Relaxed structures: K4BeAs2

One point defect at a time was put into K4BeAs2: Be vacancy; K vacancy (4-fold site); Be-on-As antisite. The perfect cell has 49 atoms. Its lattice was held, and the atoms relaxed.

A neutral Be vacancy in K4BeAs2 (R-3m), 49-atom cell, relaxed in r2SCAN:
{"group": "R-3", "cell": {"a": 15.013, "c": 25.864}, "sites": [["As", "6c", 0, 0, 0.0518], ["As", "18f", 0.0471, 0.8084, 0.5887], ["As", "18f", 0.0488, 0.8123, 0.749], ["Be", "18f", 0.047, 0.811, 0.6688], ["K", "6c", 0, 0, 0.2024], ["K", "6c", 0, 0, 0.3755], ["K", "18f", 0.0438, 0.805, 0.4585], ["K", "18f", 0.046, 0.8092, 0.0336], ["K", "18f", 0.0476, 0.8116, 0.8785], ["K", "18f", 0.0494, 0.8123, 0.2897]]}

A neutral Be vacancy in K4BeAs2 (R-3m), 49-atom cell, relaxed in PBEsol:
{"group": "R-3", "cell": {"a": 14.862, "c": 25.709}, "sites": [["As", "6c", 0, 0, 0.0516], ["As", "18f", 0.047, 0.2387, 0.588], ["As", "18f", 0.0489, 0.2366, 0.7495], ["Be", "18f", 0.047, 0.2359, 0.6687], ["K", "6c", 0, 0, 0.2043], ["K", "6c", 0, 0, 0.3762], ["K", "18f", 0.0438, 0.239, 0.4584], ["K", "18f", 0.0462, 0.2373, 0.0343], ["K", "18f", 0.0476, 0.2353, 0.8788], ["K", "18f", 0.0495, 0.2374, 0.2894]]}

A neutral K vacancy (4-fold site) in K4BeAs2 (R-3m), 49-atom cell, spin-polarized, relaxed in r2SCAN:
{"group": "R3", "cell": {"a": 15.013, "c": 25.864}, "sites": [["As", "3a", 0, 0, 0.2125], ["As", "3a", 0, 0, 0.3714], ["As", "9b", 0.0467, 0.8096, 0.8681], ["As", "9b", 0.0524, 0.7942, 0.0273], ["As", "9b", 0.1328, 0.4294, 0.3658], ["As", "9b", 0.1457, 0.4247, 0.2061], ["Be", "3a", 0, 0, 0.2919], ["Be", "9b", 0.048, 0.8048, 0.948], ["Be", "9b", 0.1377, 0.4288, 0.2859], ["K", "3a", 0, 0, 0.4982], ["K", "3a", 0, 0, 0.6609], ["K", "3a", 0, 0, 0.9059], ["K", "9b", 0.0364, 0.8051, 0.7413], ["K", "9b", 0.0432, 0.8206, 0.1553], ["K", "9b", 0.051, 0.8084, 0.5759], ["K", "9b", 0.0584, 0.8206, 0.323], ["K", "9b", 0.1366, 0.4257, 0.4942], ["K", "9b", 0.1411, 0.4228, 0.9144], ["K", "9b", 0.1486, 0.4325, 0.0784], ["K", "9b", 0.159, 0.4477, 0.6772]]}

A neutral K vacancy (4-fold site) in K4BeAs2 (R-3m), 49-atom cell, spin-polarized, relaxed in PBEsol:
{"group": "R3", "cell": {"a": 14.862, "c": 25.709}, "sites": [["As", "3a", 0, 0, 0.6277], ["As", "3a", 0, 0, 0.7879], ["As", "9b", 0.0366, 0.2372, 0.3003], ["As", "9b", 0.054, 0.2419, 0.4612], ["As", "9b", 0.1277, 0.719, 0.6386], ["As", "9b", 0.1429, 0.7135, 0.7991], ["Be", "3a", 0, 0, 0.7079], ["Be", "9b", 0.042, 0.2378, 0.3808], ["Be", "9b", 0.1382, 0.7148, 0.7186], ["K", "3a", 0, 0, 0.0941], ["K", "3a", 0, 0, 0.3389], ["K", "3a", 0, 0, 0.5016], ["K", "9b", 0.0442, 0.2403, 0.1723], ["K", "9b", 0.0446, 0.2186, 0.9897], ["K", "9b", 0.0495, 0.2343, 0.5886], ["K", "9b", 0.0517, 0.2438, 0.7528], ["K", "9b", 0.1384, 0.7032, 0.9255], ["K", "9b", 0.1412, 0.7172, 0.0912], ["K", "9b", 0.1537, 0.7247, 0.3431], ["K", "9b", 0.1541, 0.7098, 0.5112]]}

A neutral Be-on-As antisite in K4BeAs2 (R-3m), 49-atom cell, spin-polarized, relaxed in r2SCAN:
{"group": "R3", "cell": {"a": 15.013, "c": 25.864}, "sites": [["As", "3a", 0, 0, 0.3669], ["As", "9b", 0.0463, 0.8094, 0.8719], ["As", "9b", 0.0482, 0.8091, 0.0318], ["As", "9b", 0.1428, 0.4288, 0.3658], ["As", "9b", 0.1431, 0.4292, 0.2058], ["Be", "3a", 0, 0, 0.2076], ["Be", "3a", 0, 0, 0.2867], ["Be", "9b", 0.047, 0.8094, 0.9518], ["Be", "9b", 0.1431, 0.429, 0.2858], ["K", "3a", 0, 0, 0.074], ["K", "3a", 0, 0, 0.4951], ["K", "3a", 0, 0, 0.6617], ["K", "3a", 0, 0, 0.9084], ["K", "9b", 0.0471, 0.8097, 0.7436], ["K", "9b", 0.0478, 0.8103, 0.328], ["K", "9b", 0.0479, 0.8098, 0.5772], ["K", "9b", 0.0491, 0.8046, 0.16], ["K", "9b", 0.1408, 0.4255, 0.9112], ["K", "9b", 0.1421, 0.4283, 0.4941], ["K", "9b", 0.1428, 0.4295, 0.0773], ["K", "9b", 0.143, 0.4283, 0.6622]]}

A neutral Be-on-As antisite in K4BeAs2 (R-3m), 49-atom cell, spin-polarized, relaxed in PBEsol:
{"group": "R3", "cell": {"a": 14.862, "c": 25.709}, "sites": [["As", "3a", 0, 0, 0.6323], ["As", "9b", 0.0473, 0.2376, 0.4615], ["As", "9b", 0.0474, 0.2379, 0.3003], ["As", "9b", 0.1424, 0.7149, 0.6342], ["As", "9b", 0.1427, 0.7131, 0.7954], ["Be", "3a", 0, 0, 0.713], ["Be", "3a", 0, 0, 0.7924], ["Be", "9b", 0.0475, 0.2377, 0.3809], ["Be", "9b", 0.1427, 0.7137, 0.7148], ["K", "3a", 0, 0, 0.0918], ["K", "3a", 0, 0, 0.338], ["K", "3a", 0, 0, 0.5046], ["K", "3a", 0, 0, 0.9262], ["K", "9b", 0.0467, 0.2374, 0.5895], ["K", "9b", 0.0471, 0.2384, 0.1724], ["K", "9b", 0.048, 0.2384, 0.0042], ["K", "9b", 0.0486, 0.241, 0.756], ["K", "9b", 0.1382, 0.7156, 0.5064], ["K", "9b", 0.1431, 0.7139, 0.9233], ["K", "9b", 0.1431, 0.7146, 0.0898], ["K", "9b", 0.1436, 0.7145, 0.3385]]}
